Relaxed structures: Zr3GaO

In Zr3GaO, a fraction x of the Zr atoms was replaced by Hf. Every composition used one cell of 10 atoms with 6 of these sites, and the atoms and the lattice relaxed.

Zr3GaO (Cmcm), relaxed in PBEsol (our DFT code):
{"group": "Cmcm", "cell": {"a": 3.463, "b": 11.026, "c": 8.652}, "sites": [["Ga", "4c", 0, 0.2511, 0.25], ["O", "4a", 0, 0, 0], ["Zr", "4c", 0, 0.0542, 0.75], ["Zr", "8f", 0, 0.3693, 0.5481]]}

Zr3GaO (Cmcm), relaxed in SOGGA (VASP):
{"group": "Cmcm", "cell": {"a": 3.453, "b": 11.006, "c": 8.65}, "sites": [["Ga", "4c", 0, 0.2509, 0.25], ["O", "4a", 0, 0, 0], ["Zr", "4c", 0, 0.0539, 0.75], ["Zr", "8f", 0, 0.3692, 0.5479]]}

Zr3GaO (Cmcm), relaxed in HSE06 (our DFT code):
{"group": "Cmcm", "cell": {"a": 3.459, "b": 11.163, "c": 8.705}, "sites": [["Ga", "4c", 0, 0.2526, 0.25], ["O", "4a", 0, 0, 0], ["Zr", "4c", 0, 0.0537, 0.75], ["Zr", "8f", 0, 0.3686, 0.5489]]}

HfZr5Ga2O2 (Amm2), relaxed in PBEsol (our DFT code):
{"group": "Amm2", "cell": {"a": 8.629, "b": 3.441, "c": 11.064}, "sites": [["Ga", "2a", 0, 0, 0.2524], ["Ga", "2b", 0.5, 0, 0.7462], ["Hf", "2b", 0.5, 0, 0.0537], ["O", "4c", 0.2524, 0, 0.0003], ["Zr", "2a", 0, 0, 0.9467], ["Zr", "4c", 0.201, 0, 0.6314], ["Zr", "4c", 0.3, 0, 0.3687]]}

HfZr5Ga2O2 (Amm2), relaxed in SOGGA (VASP):
{"group": "Amm2", "cell": {"a": 8.615, "b": 3.433, "c": 11.041}, "sites": [["Ga", "2a", 0, 0, 0.2521], ["Ga", "2b", 0.5, 0, 0.7462], ["Hf", "2b", 0.5, 0, 0.0534], ["O", "4c", 0.2532, 0, 0.0004], ["Zr", "2a", 0, 0, 0.9471], ["Zr", "4c", 0.2014, 0, 0.6315], ["Zr", "4c", 0.2999, 0, 0.3687]]}

HfZr5Ga2O2 (Amm2), relaxed in HSE06 (our DFT code):
{"group": "Amm2", "cell": {"a": 8.692, "b": 3.427, "c": 11.234}, "sites": [["Ga", "2a", 0, 0, 0.2544], ["Ga", "2b", 0.5, 0, 0.7446], ["Hf", "2b", 0.5, 0, 0.053], ["O", "4c", 0.2525, 0, 0.0002], ["Zr", "2a", 0, 0, 0.9474], ["Zr", "4c", 0.1995, 0, 0.6325], ["Zr", "4c", 0.3009, 0, 0.3676]]}

Hf3Zr3Ga2O2 (Cm), relaxed in PBEsol (our DFT code):
{"group": "Cm", "cell": {"a": 10.966, "b": 3.43, "c": 8.624, "beta": 90.0}, "sites": [["Ga", "2a", 0.2486, 0.5, 0.2513], ["Ga", "2a", 0.2502, 0, 0.7491], ["Hf", "2a", 0.1317, 0.5, 0.548], ["Hf", "2a", 0.133, 0.5, 0.9515], ["Hf", "2a", 0.3664, 0, 0.4526], ["O", "2a", 0.0032, 0, 0.9985], ["O", "2a", 0.4991, 0.5, 0.5], ["Zr", "2a", 0.0528, 0, 0.2502], ["Zr", "2a", 0.3682, 0, 0.0484], ["Zr", "2a", 0.4468, 0.5, 0.7503]]}

Hf3Zr3Ga2O2 (Cm), relaxed in SOGGA (VASP):
{"group": "Cm", "cell": {"a": 10.934, "b": 3.41, "c": 8.63, "beta": 90.03}, "sites": [["Ga", "2a", 0.2491, 0.5, 0.2515], ["Ga", "2a", 0.2495, 0, 0.749], ["Hf", "2a", 0.1313, 0.5, 0.5471], ["Hf", "2a", 0.1328, 0.5, 0.9524], ["Hf", "2a", 0.3667, 0, 0.4535], ["O", "2a", 0.004, 0, 0.9982], ["O", "2a", 0.4989, 0.5, 0.5], ["Zr", "2a", 0.0523, 0, 0.2502], ["Zr", "2a", 0.3682, 0, 0.0478], ["Zr", "2a", 0.4472, 0.5, 0.7503]]}

Hf3Zr3Ga2O2 (Cm), relaxed in HSE06 (our DFT code):
{"group": "Cm", "cell": {"a": 11.134, "b": 3.427, "c": 8.679, "beta": 90.01}, "sites": [["Ga", "2a", 0.2466, 0.5, 0.2509], ["Ga", "2a", 0.2526, 0, 0.7494], ["Hf", "2a", 0.1327, 0.5, 0.5492], ["Hf", "2a", 0.1337, 0.5, 0.9504], ["Hf", "2a", 0.3656, 0, 0.4513], ["O", "2a", 0.0031, 0, 0.9982], ["O", "2a", 0.4992, 0.5, 0.5002], ["Zr", "2a", 0.0524, 0, 0.2502], ["Zr", "2a", 0.367, 0, 0.0498], ["Zr", "2a", 0.4471, 0.5, 0.7504]]}

Hf5ZrGa2O2 (Amm2), relaxed in PBEsol (our DFT code):
{"group": "Amm2", "cell": {"a": 8.593, "b": 3.396, "c": 10.982}, "sites": [["Ga", "2a", 0, 0, 0.252], ["Ga", "2b", 0.5, 0, 0.7465], ["Hf", "2b", 0.5, 0, 0.0522], ["Hf", "4c", 0.2013, 0, 0.6339], ["Hf", "4c", 0.2997, 0, 0.3662], ["O", "4c", 0.2525, 0, 0.0002], ["Zr", "2a", 0, 0, 0.9485]]}

Hf5ZrGa2O2 (Amm2), relaxed in SOGGA (VASP):
{"group": "Amm2", "cell": {"a": 8.591, "b": 3.376, "c": 10.941}, "sites": [["Ga", "2a", 0, 0, 0.2512], ["Ga", "2b", 0.5, 0, 0.7472], ["Hf", "2b", 0.5, 0, 0.0518], ["Hf", "4c", 0.2024, 0, 0.6335], ["Hf", "4c", 0.2988, 0, 0.3667], ["O", "4c", 0.2532, 0, 0.0002], ["Zr", "2a", 0, 0, 0.949]]}

Hf5ZrGa2O2 (Amm2), relaxed in HSE06 (our DFT code):
{"group": "Amm2", "cell": {"a": 8.671, "b": 3.378, "c": 11.203}, "sites": [["Ga", "2a", 0, 0, 0.2547], ["Ga", "2b", 0.5, 0, 0.7441], ["Hf", "2b", 0.5, 0, 0.0512], ["Hf", "4c", 0.2001, 0, 0.6354], ["Hf", "4c", 0.3002, 0, 0.3648], ["O", "4c", 0.2527, 0, 0.0001], ["Zr", "2a", 0, 0, 0.9494]]}

Hf3GaO (Cmcm), relaxed in PBEsol (our DFT code):
{"group": "Cmcm", "cell": {"a": 3.371, "b": 11.03, "c": 8.57}, "sites": [["Ga", "4c", 0, 0.2548, 0.25], ["Hf", "4c", 0, 0.0512, 0.75], ["Hf", "8f", 0, 0.3655, 0.5504], ["O", "4a", 0, 0, 0]]}

Hf3GaO (Cmcm), relaxed in SOGGA (VASP):
{"group": "Cmcm", "cell": {"a": 3.351, "b": 10.99, "c": 8.556}, "sites": [["Ga", "4c", 0, 0.2543, 0.25], ["Hf", "4c", 0, 0.0508, 0.75], ["Hf", "8f", 0, 0.366, 0.5495], ["O", "4a", 0, 0, 0]]}

Hf3GaO (Cmcm), relaxed in HSE06 (our DFT code):
{"group": "Cmcm", "cell": {"a": 3.361, "b": 11.245, "c": 8.643}, "sites": [["Ga", "4c", 0, 0.257, 0.25], ["Hf", "4c", 0, 0.0506, 0.75], ["Hf", "8f", 0, 0.3641, 0.5511], ["O", "4a", 0, 0, 0]]}
